Relaxed structures: CsGaS3

In CsGaS3, one Ga atom in 8 was replaced by Ge, In or Sn. All runs used one cell of 40 atoms, in which the atoms and the lattice relaxed.

CsGaS3 (P21/c), relaxed in r2SCAN:
{"group": "P2_1/c", "cell": {"a": 7.661, "b": 12.629, "c": 6.469, "beta": 107.44}, "sites": [["Cs", "4e", 0.2474, 0.0841, 0.2179], ["Ga", "4e", 0.3079, 0.7292, 0.3491], ["S", "4e", 0.0574, 0.6727, 0.8612], ["S", "4e", 0.1913, 0.5851, 0.1385], ["S", "4e", 0.4779, 0.6756, 0.6807]]}

CsGaS3 (P21/c), relaxed in PBEsol:
{"group": "P2_1/c", "cell": {"a": 7.536, "b": 12.357, "c": 6.427, "beta": 107.79}, "sites": [["Cs", "4e", 0.2476, 0.0842, 0.219], ["Ga", "4e", 0.3073, 0.7282, 0.3467], ["S", "4e", 0.0513, 0.6725, 0.8553], ["S", "4e", 0.1881, 0.5814, 0.1326], ["S", "4e", 0.4814, 0.6732, 0.6815]]}

CsGaS3 (P21/c), relaxed in r2SCAN+rVV10:
{"group": "P2_1/c", "cell": {"a": 7.489, "b": 12.441, "c": 6.373, "beta": 107.88}, "sites": [["Cs", "4e", 0.2442, 0.083, 0.211], ["Ga", "4e", 0.3136, 0.7278, 0.3617], ["S", "4e", 0.0555, 0.6733, 0.8678], ["S", "4e", 0.1977, 0.5818, 0.1451], ["S", "4e", 0.4881, 0.6724, 0.6983]]}

Ge substituting for Ga in CsGaS3 (P21/c), 1 in 8, spin-polarized, relaxed in r2SCAN:
40
Lattice="-5.723 0.0167 -6.2205 9.6174 -0.0205 -6.1849 0.0306 -12.6248 0.0061" pbc="T T T"
S 3.2 -8.46 -11.541
Cs 1.446 -5.304 -10.576
Ge 5.501 -3.235 -10.281
S 1.78 -11.508 -10.134
S 3.211 -2.144 -9.968
S 2.22 -10.401 -8.411
S 4.07 -1.064 -8.404
Ga 0.258 -9.199 -8.343
S -1.384 -4.135 -8.268
S 6.229 -4.103 -8.266
Cs 4.413 -7.399 -7.928
Cs 0.492 -1.065 -7.596
Cs 8.184 -1.094 -7.531
S -1.357 -10.411 -7.293
S 6.338 -10.426 -7.266
Ga -2.958 -2.895 -7.207
Ga 4.606 -2.913 -7.162
S 2.678 -4.168 -7.102
S 0.731 -7.376 -7.04
S 8.433 -7.39 -7.045
S 3.146 -5.263 -5.374
S 1.245 -8.49 -5.341
S -4.467 -5.148 -5.333
Ga -0.689 -9.74 -5.247
Ga 6.985 -9.726 -5.221
S -2.222 -2.214 -5.193
S 5.316 -2.283 -5.123
Cs -4.221 -11.582 -4.862
Cs 3.458 -11.607 -4.922
Cs -0.493 -5.271 -4.411
S -2.326 -8.554 -4.195
S 5.332 -8.555 -4.18
Ga 3.664 -3.453 -4.082
S 1.732 -2.198 -3.978
S -0.185 -11.551 -3.937
S 2.249 -1.092 -2.274
S 0.287 -10.442 -2.222
Ga -1.66 -9.209 -2.144
Cs 2.462 -7.399 -1.728
S 0.792 -4.108 -0.855

Ge substituting for Ga in CsGaS3 (P21/c), 1 in 8, spin-polarized, relaxed in PBEsol:
40
Lattice="-5.5962 0.0085 -6.1563 9.4543 -0.015 -6.1671 0.0194 -12.3548 0" pbc="T T T"
S 3.207 -8.28 -11.426
Cs 1.44 -5.221 -10.486
Ge 5.395 -3.189 -10.244
S 1.81 -11.311 -10.008
S 3.139 -2.106 -9.909
S 4.057 -0.998 -8.4
S 2.228 -10.179 -8.297
Ga 0.258 -8.997 -8.261
S -1.326 -4.08 -8.208
S 6.18 -4.059 -8.237
Cs 4.354 -7.241 -7.869
Cs 0.503 -1.055 -7.549
Cs 8.05 -1.073 -7.523
S -1.353 -10.221 -7.219
S 6.213 -10.242 -7.22
Ga -2.905 -2.824 -7.168
S 2.624 -4.064 -7.122
Ga 4.571 -2.848 -7.142
S 0.724 -7.164 -6.967
S 8.293 -7.183 -6.975
S 3.063 -5.178 -5.397
S 1.274 -8.293 -5.291
S -4.393 -5.112 -5.333
Ga -0.66 -9.537 -5.184
Ga 6.871 -9.538 -5.177
S -2.185 -2.121 -5.153
S 5.275 -2.219 -5.099
Cs 3.413 -11.372 -4.922
Cs -4.121 -11.313 -4.837
Cs -0.495 -5.143 -4.386
S 5.202 -8.362 -4.167
S -2.298 -8.34 -4.145
Ga 3.599 -3.386 -4.09
S 1.671 -2.132 -4.003
S -0.146 -11.341 -3.871
S 2.188 -1.016 -2.308
S 0.326 -10.221 -2.165
Ga -1.627 -9.005 -2.097
Cs 2.41 -7.236 -1.726
S 0.721 -4.023 -0.888

Ge substituting for Ga in CsGaS3 (P21/c), 1 in 8, spin-polarized, relaxed in r2SCAN+rVV10:
40
Lattice="-5.5558 0.0134 -6.0574 9.4434 -0.0235 -6.1213 0.0301 -12.4405 -0.0005" pbc="T T T"
S 3.236 -8.358 -11.379
Cs 1.505 -5.226 -10.388
S 1.752 -11.388 -9.999
Ge 5.459 -3.243 -10.009
S 3.189 -2.099 -9.764
S 2.256 -10.253 -8.311
Ga 0.3 -9.047 -8.27
S 4.093 -1.011 -8.226
S -1.267 -4.11 -7.959
S 6.199 -4.099 -7.992
Cs 4.358 -7.273 -7.853
Cs 8.046 -1.063 -7.384
Cs 0.542 -1.036 -7.394
S -1.311 -10.305 -7.274
S 6.198 -10.313 -7.295
S 8.264 -7.249 -7.014
Ga 4.572 -2.855 -6.958
S 0.741 -7.235 -6.947
S 2.639 -4.095 -6.936
Ga -2.848 -2.843 -6.946
Ga 6.844 -9.6 -5.258
S 1.286 -8.386 -5.28
Ga -0.653 -9.625 -5.232
S 3.154 -5.226 -5.242
S -4.287 -5.152 -5.146
S 5.256 -2.192 -4.925
S -2.129 -2.134 -4.937
Cs -4.112 -11.425 -4.779
Cs 3.408 -11.438 -4.843
S 5.209 -8.375 -4.258
Cs -0.44 -5.204 -4.3
S -2.284 -8.39 -4.233
S -0.196 -11.434 -3.909
Ga 3.619 -3.418 -3.932
S 1.677 -2.182 -3.867
S 0.322 -10.288 -2.229
Ga -1.625 -9.059 -2.188
S 2.219 -1.043 -2.19
Cs 2.419 -7.279 -1.753
S 0.742 -4.06 -0.786

In substituting for Ga in CsGaS3 (P21/c), 1 in 8, relaxed in r2SCAN:
40
Lattice="-5.7353 -0.0238 -6.2687 9.5983 -0.0397 -6.1966 0.0125 -12.6456 -0.0598" pbc="T T T"
S 3.15 -8.565 -11.65
Cs 1.416 -5.329 -10.785
In 5.549 -3.513 -10.28
S 1.709 -11.605 -10.24
S 3.465 -2.159 -10.123
S 2.179 -10.495 -8.527
Ga 0.233 -9.266 -8.445
S 4.121 -1.1 -8.429
S -1.454 -4.159 -8.3
Cs 4.384 -7.438 -7.972
S 6.286 -4.163 -8.047
Cs 0.462 -1.117 -7.631
Cs 8.148 -1.078 -7.508
S -1.394 -10.44 -7.37
S 6.291 -10.47 -7.332
Ga -3.067 -2.931 -7.269
S 0.738 -7.435 -7.162
S 8.409 -7.459 -7.112
S 2.679 -4.174 -7.096
Ga 4.617 -2.922 -7.122
S -4.53 -5.407 -5.552
S 1.221 -8.527 -5.439
S 3.17 -5.275 -5.38
Ga -0.728 -9.758 -5.325
Ga 6.946 -9.776 -5.286
S -2.346 -2.16 -5.275
S 5.247 -2.216 -5.08
Cs 3.397 -11.619 -4.973
Cs -4.252 -11.572 -4.936
Cs -0.458 -5.269 -4.601
S -2.341 -8.558 -4.252
S 5.309 -8.588 -4.234
Ga 3.623 -3.448 -4.073
S -0.234 -11.579 -4.026
S 1.673 -2.221 -4.027
S 0.259 -10.482 -2.309
S 2.15 -1.109 -2.316
Ga -1.682 -9.242 -2.205
Cs 2.444 -7.413 -1.903
S 0.721 -4.144 -0.908

In substituting for Ga in CsGaS3 (P21/c), 1 in 8, relaxed in PBEsol:
40
Lattice="-5.6142 -0.0271 -6.1962 9.4646 -0.0414 -6.188 0.0116 -12.3684 -0.0662" pbc="T T T"
S 3.182 -8.378 -11.542
Cs 1.434 -5.225 -10.72
In 5.483 -3.457 -10.239
S 1.745 -11.397 -10.127
S 3.401 -2.111 -10.065
S 2.214 -10.265 -8.432
Ga 0.262 -9.051 -8.366
S 4.085 -1.025 -8.404
S -1.369 -4.103 -8.226
S 6.246 -4.101 -8.016
Cs 4.348 -7.278 -7.924
Cs 0.486 -1.1 -7.577
Cs 8.047 -1.062 -7.493
S 6.191 -10.278 -7.3
S -1.369 -10.238 -7.312
Ga -2.993 -2.864 -7.223
S 8.311 -7.258 -7.063
S 0.77 -7.226 -7.076
S 2.639 -4.086 -7.093
Ga 4.58 -2.846 -7.099
S -4.469 -5.33 -5.534
S 1.257 -8.338 -5.371
S 3.133 -5.206 -5.392
Ga -0.697 -9.556 -5.269
Ga 6.854 -9.576 -5.258
S -2.281 -2.088 -5.227
S 5.224 -2.148 -5.057
Cs 3.363 -11.371 -4.962
Cs -4.161 -11.32 -4.877
Cs -0.435 -5.146 -4.583
S 5.212 -8.375 -4.229
S -2.313 -8.346 -4.211
Ga 3.588 -3.388 -4.074
S 1.638 -2.169 -4.052
S -0.201 -11.374 -3.968
S 2.108 -1.044 -2.35
S 0.298 -10.265 -2.263
Ga -1.646 -9.036 -2.168
Cs 2.406 -7.252 -1.899
S 0.673 -4.065 -0.962

In substituting for Ga in CsGaS3 (P21/c), 1 in 8, relaxed in r2SCAN+rVV10:
40
Lattice="-5.5609 -0.0156 -6.1019 9.4325 -0.0314 -6.147 0.0127 -12.4552 -0.043" pbc="T T T"
S 3.197 -8.431 -11.468
Cs 1.483 -5.247 -10.495
S 1.708 -11.457 -10.083
In 5.514 -3.465 -10.039
S 3.427 -2.121 -9.917
S 2.227 -10.316 -8.403
Ga 0.277 -9.098 -8.351
S 4.128 -1.033 -8.258
S -1.315 -4.127 -8.008
Cs 4.339 -7.303 -7.887
S 6.247 -4.133 -7.818
Cs 0.521 -1.072 -7.44
Cs 8.035 -1.046 -7.403
S -1.342 -10.323 -7.327
S 6.166 -10.343 -7.347
S 0.737 -7.272 -7.05
S 8.242 -7.295 -7.061
Ga -2.921 -2.862 -7.016
S 2.643 -4.092 -6.949
Ga 4.585 -2.853 -6.937
S 1.263 -8.402 -5.363
S -4.354 -5.362 -5.372
Ga -0.687 -9.627 -5.287
Ga 6.813 -9.637 -5.308
S 3.161 -5.226 -5.262
S -2.211 -2.081 -5.026
Cs 3.354 -11.443 -4.897
S 5.208 -2.139 -4.9
Cs -4.137 -11.412 -4.835
Cs -0.413 -5.2 -4.434
S -2.298 -8.387 -4.263
S 5.186 -8.405 -4.298
S -0.23 -11.442 -3.973
Ga 3.587 -3.408 -3.939
S 1.639 -2.184 -3.917
S 0.301 -10.31 -2.289
Ga -1.645 -9.081 -2.221
S 2.16 -1.045 -2.235
Cs 2.401 -7.29 -1.9
S 0.69 -4.076 -0.862

Sn substituting for Ga in CsGaS3 (P21/c), 1 in 8, spin-polarized, relaxed in r2SCAN:
40
Lattice="-5.7263 -0.0643 -6.3282 9.4866 -0.1281 -6.1709 0.0489 -12.7915 -0.1769" pbc="T T T"
S 3.108 -8.808 -11.837
Cs 1.45 -5.567 -11.039
S 1.614 -11.789 -10.357
Sn 5.08 -3.856 -10.32
S 3.181 -2.046 -9.838
S 2.136 -10.651 -8.677
Ga 0.206 -9.403 -8.614
S -1.434 -4.209 -8.273
S 4.136 -1.075 -8.263
S 6.209 -4.219 -8.116
Cs 4.337 -7.592 -7.975
Cs 8.009 -1.154 -7.582
Cs 0.408 -1.136 -7.559
S -1.426 -10.565 -7.534
S 6.214 -10.682 -7.416
S 8.363 -7.698 -7.263
S 0.707 -7.557 -7.347
Ga -3.149 -3.083 -7.298
Ga 4.611 -2.974 -7.061
S 2.668 -4.219 -7.021
S -4.202 -5.778 -5.797
S 1.211 -8.656 -5.634
Ga -0.74 -9.886 -5.497
Ga 6.887 -9.947 -5.391
S 3.214 -5.346 -5.333
S -2.633 -2.334 -5.228
Cs 3.418 -11.842 -5.055
Cs -4.261 -11.722 -5.063
S 5.345 -2.348 -5.029
Cs -0.506 -5.345 -4.781
S -2.337 -8.71 -4.386
S 5.269 -8.713 -4.355
S -0.223 -11.724 -4.225
S 1.726 -2.291 -4.051
Ga 3.68 -3.52 -4.014
S 0.282 -10.657 -2.492
Ga -1.65 -9.399 -2.355
S 2.063 -1.216 -2.283
Cs 2.459 -7.543 -2.241
S 0.752 -4.418 -0.916

Sn substituting for Ga in CsGaS3 (P21/c), 1 in 8, spin-polarized, relaxed in PBEsol:
40
Lattice="-5.5961 -0.0674 -6.2396 9.3537 -0.1281 -6.1594 0.0477 -12.4975 -0.1835" pbc="T T T"
S 3.149 -8.612 -11.684
Cs 1.492 -5.451 -10.964
Sn 5.048 -3.773 -10.259
S 1.654 -11.574 -10.211
S 3.055 -2.042 -9.744
S 2.164 -10.409 -8.548
Ga 0.232 -9.169 -8.522
S 4.115 -1.028 -8.271
S -1.363 -4.147 -8.18
S 6.199 -4.175 -8.059
Cs 4.313 -7.427 -7.913
Cs 7.913 -1.135 -7.562
S -1.413 -10.332 -7.465
Cs 0.419 -1.113 -7.469
S 6.129 -10.489 -7.377
S 0.743 -7.326 -7.255
S 8.28 -7.492 -7.191
Ga -3.081 -2.999 -7.235
S 2.643 -4.124 -7.031
Ga 4.598 -2.909 -7.036
S -4.105 -5.693 -5.718
S 1.253 -8.451 -5.564
Ga -0.707 -9.66 -5.433
Ga 6.797 -9.742 -5.352
S 3.188 -5.272 -5.353
S -2.546 -2.215 -5.179
Cs 3.391 -11.584 -5.058
Cs -4.166 -11.443 -5.014
S 5.332 -2.275 -5.002
Cs -0.485 -5.204 -4.772
S 5.167 -8.49 -4.358
S -2.302 -8.473 -4.327
S -0.188 -11.501 -4.168
S 1.696 -2.242 -4.101
Ga 3.651 -3.457 -4.022
S 0.335 -10.425 -2.449
Ga -1.602 -9.183 -2.306
Cs 2.418 -7.343 -2.255
S 2.001 -1.152 -2.339
S 0.691 -4.329 -0.908

Sn substituting for Ga in CsGaS3 (P21/c), 1 in 8, spin-polarized, relaxed in r2SCAN+rVV10:
40
Lattice="-5.5608 -0.0379 -6.1492 9.342 -0.1038 -6.1133 0.0515 -12.5658 -0.1245" pbc="T T T"
S 3.165 -8.605 -11.589
Cs 1.506 -5.404 -10.651
S 1.628 -11.582 -10.153
Sn 5.086 -3.778 -10.055
S 3.122 -1.996 -9.677
S 2.198 -10.426 -8.499
Ga 0.265 -9.19 -8.465
S 4.14 -1.014 -8.148
S -1.307 -4.157 -7.996
Cs 4.313 -7.417 -7.891
S 6.211 -4.176 -7.851
S 6.113 -10.508 -7.387
S -1.361 -10.411 -7.445
Cs 0.457 -1.073 -7.366
Cs 7.947 -1.119 -7.428
S 8.215 -7.478 -7.157
S 0.716 -7.353 -7.172
Ga -2.991 -2.981 -7.029
S 2.638 -4.118 -6.912
Ga 4.586 -2.888 -6.895
S -4.05 -5.683 -5.598
S 1.262 -8.498 -5.501
Ga 6.776 -9.763 -5.368
Ga -0.691 -9.72 -5.41
S 3.185 -5.265 -5.236
S -2.474 -2.244 -4.959
Cs 3.378 -11.6 -4.942
Cs -4.138 -11.524 -4.934
S 5.276 -2.225 -4.864
Cs -0.446 -5.254 -4.525
S -2.289 -8.5 -4.353
S 5.167 -8.493 -4.372
S -0.22 -11.555 -4.12
Ga 3.627 -3.454 -3.898
S 1.676 -2.225 -3.921
S 0.327 -10.447 -2.423
Ga -1.61 -9.199 -2.325
Cs 2.434 -7.398 -2.189
S 2.103 -1.125 -2.187
S 0.719 -4.304 -0.852
